Relaxed structures: Ta5CN4

One point defect at a time was put into Ta5CN4: C vacancy; Ta vacancy (site 1 of 3). The perfect cell has 40 atoms. Its lattice was held, and the atoms relaxed.

A neutral C vacancy in Ta5CN4 (P-6m2), 40-atom cell, relaxed in r2SCAN:
{"group": "P-6m2", "cell": {"a": 5.914, "c": 14.388}, "sites": [["C", "3j", 0.0022, 0.5011, 0], ["N", "2g", 0, 0, 0.2025], ["N", "2g", 0, 0, 0.4006], ["N", "6n", 0, 0.5, 0.4003], ["N", "6n", 0.0018, 0.5009, 0.2021], ["Ta", "1f", "2/3", "1/3", 0.5], ["Ta", "2i", "2/3", "1/3", 0.0987], ["Ta", "2i", "2/3", "1/3", 0.3007], ["Ta", "3k", 0.1667, 0.3334, 0.5], ["Ta", "6n", 0.1664, 0.3327, 0.3003], ["Ta", "6n", 0.1686, 0.3371, 0.1006]]}

A neutral C vacancy in Ta5CN4 (P-6m2), 40-atom cell, relaxed in PBEsol:
{"group": "P-6m2", "cell": {"a": 5.887, "c": 14.321}, "sites": [["C", "3j", 0.0023, 0.5012, 0], ["N", "2g", 0, 0, 0.2021], ["N", "2g", 0, 0, 0.4006], ["N", "6n", 0, 0.5, 0.4002], ["N", "6n", 0.002, 0.501, 0.2019], ["Ta", "1f", "2/3", "1/3", 0.5], ["Ta", "2i", "2/3", "1/3", 0.099], ["Ta", "2i", "2/3", "1/3", 0.3007], ["Ta", "3k", 0.1667, 0.3334, 0.5], ["Ta", "6n", 0.1663, 0.3327, 0.3003], ["Ta", "6n", 0.1683, 0.3365, 0.1006]]}

A neutral Ta vacancy (site 1 of 3) in Ta5CN4 (P-6m2), 40-atom cell, relaxed in r2SCAN:
{"group": "P3m1", "cell": {"a": 5.914, "c": 14.388}, "sites": [["C", "1a", 0, 0, 0.0044], ["C", "3d", 0.0234, 0.5117, 0.998], ["N", "1a", 0, 0, 0.1994], ["N", "1a", 0, 0, 0.4006], ["N", "1a", 0, 0, 0.5998], ["N", "1a", 0, 0, 0.7964], ["N", "3d", 0.0185, 0.5093, 0.2036], ["N", "3d", 0.5005, 0.001, 0.7999], ["N", "3d", 0.5005, 0.0011, 0.3986], ["N", "3d", 0.5007, 0.0014, 0.5996], ["Ta", "1c", "2/3", "1/3", 0.2905], ["Ta", "1c", "2/3", "1/3", 0.4981], ["Ta", "1c", "2/3", "1/3", 0.7021], ["Ta", "1c", "2/3", "1/3", 0.9122], ["Ta", "3d", 0.1648, 0.3297, 0.9022], ["Ta", "3d", 0.1666, 0.3332, 0.4993], ["Ta", "3d", 0.1667, 0.3335, 0.7004], ["Ta", "3d", 0.1672, 0.3345, 0.2989], ["Ta", "3d", 0.1744, 0.3489, 0.0985]]}

A neutral Ta vacancy (site 1 of 3) in Ta5CN4 (P-6m2), 40-atom cell, relaxed in PBEsol:
{"group": "P3m1", "cell": {"a": 5.887, "c": 14.321}, "sites": [["C", "1a", 0, 0, 0.0037], ["C", "3d", 0.0233, 0.5117, 0.9981], ["N", "1a", 0, 0, 0.1998], ["N", "1a", 0, 0, 0.4008], ["N", "1a", 0, 0, 0.5999], ["N", "1a", 0, 0, 0.7963], ["N", "3d", 0.0185, 0.5093, 0.2038], ["N", "3d", 0.5006, 0.0013, 0.3987], ["N", "3d", 0.5007, 0.0015, 0.5997], ["N", "3d", 0.5008, 0.0017, 0.7998], ["Ta", "1c", "2/3", "1/3", 0.2908], ["Ta", "1c", "2/3", "1/3", 0.4982], ["Ta", "1c", "2/3", "1/3", 0.702], ["Ta", "1c", "2/3", "1/3", 0.9114], ["Ta", "3d", 0.1652, 0.3304, 0.9018], ["Ta", "3d", 0.1666, 0.3332, 0.4994], ["Ta", "3d", 0.1667, 0.3334, 0.7004], ["Ta", "3d", 0.1672, 0.3345, 0.299], ["Ta", "3d", 0.1737, 0.3473, 0.0987]]}
